Magnetic moments of TlV2CrF11 (C2/m)

The starting structure is that of NaMnZr2F11 (C2/m), with Mn replaced by Cr, Zr replaced by V, and Na replaced by Tl.

Method
VASP relaxed the atoms and the lattice in PBE+U, with PBE PAW potentials (F, V_pv, Cr_pv, Tl_d), a 520 eV cutoff, Gaussian smearing of 0.05 eV, U = 3.25 eV on V d, U = 3.7 eV on Cr d and 4×4×4 k-points along the computed cell's own vectors. r2SCAN was run once at that geometry, with no U, from the same starting spins. Its potential for Cr has the 3p shell in the core. The spins are collinear and spin–orbit coupling is left out, so no moment has an orbital part. An atom's moment is the part within a sphere round it, so the atoms' moments needn't add up to the cell's. In a test, such moments on V to Ni lay typically 0.2 to 0.4 μB from measured ordered moments. In a test, a search of spin orders like the one below ended with antiparallel spins for three in four known antiferromagnets, and with parallel ones for seven in eight ferromagnets.

Computing times, on virtual CPUs of a shared server
Method | k-points | Work | Runs | Total CPU time
PBE+U (VASP) | 4×4×4 | 1 cell of 15 atoms, relaxed | 10 | 4.2 h
r2SCAN (VASP) | 4×4×4 | 1 cell of 15 atoms, fixed geometry | 1 | 66 min
A total includes any relaxation, mostly from another method's geometry, and further runs for band edges, spin states, other properties or references, whose cells and meshes can differ.

A machine-learned potential finds that the relaxed structure, once disturbed, distorts and gains about 62 meV per atom or more. In a metal, r2SCAN tends to overstate moments. The PBE+U formation energy is against the pure elements, each relaxed by the same method but with no U on V or Cr. It includes the fitted corrections of Wang et al. (2021) that the Materials Project uses: −0.462 eV for each F, −1.700 eV for each V and −1.999 eV for each Cr. In a test on known compounds, such values lay typically 0.05 eV per atom from measured enthalpies, and over 0.18 in one case of ten. It doesn't show whether the crystal is stable against other compounds.

Structure
The crystal is monoclinic (C2/m). Its 15-atom cell in POSCAR format:
TlV2CrF11
1.0
4.4479 -3.4404 0.122
4.4479 3.4404 0.122
-3.1333 0 6.7703
F V Cr Tl
11 2 1 1
Direct
0.835 0.2298 0.3258
0.7702 0.165 0.6742
0.165 0.7702 0.6742
0.2298 0.835 0.3258
0.5 0.5 0.5
0.3385 0.6615 0
0.6615 0.3385 0
0.2345 0.2345 0.6559
0.7655 0.7655 0.3441
0.2832 0.2832 0.1336
0.7168 0.7168 0.8664
0.519 0.519 0.2468
0.481 0.481 0.7532
0 0 0.5
0 0 0

Spin moments in μB, in the same order of atoms:
PBE+U: 0.01 0.01 0.01 0.01 0.00 0.03 0.03 0.01 0.01 0.05 0.05 1.90 1.90 −2.90 0.25
r2SCAN: 0.01 0.01 0.01 0.01 0.00 0.06 0.06 0.00 0.00 0.08 0.08 1.87 1.87 −2.84 0.48

Results
Net spin moment of the 15-atom cell: PBE+U gives 1.54 μB, r2SCAN gives 1.99 μB
Formation energy: PBE+U gives −2.851 eV/atom
Volume: PBE+U gives 13.99 Å³ per atom

In PBE+U the state given has antiparallel spins that don't cancel, and no gap or one of under 0.1 eV. Its spins started with sizes of 3 μB on V and 4 μB on Cr. The crystal was first relaxed from a start with parallel spins, and two other patterns of signs were then tried at that geometry. The lower lay 10 meV per atom of Cr or V below the first state, so it was relaxed in its turn and is the one given. The first had parallel spins, with a net moment of 7.50 μB for this cell. An order that wasn't tried may lie lower. The relaxation kept the symmetry of the atoms and their starting spins. Any distortions of under 0.02 Å were then averaged out.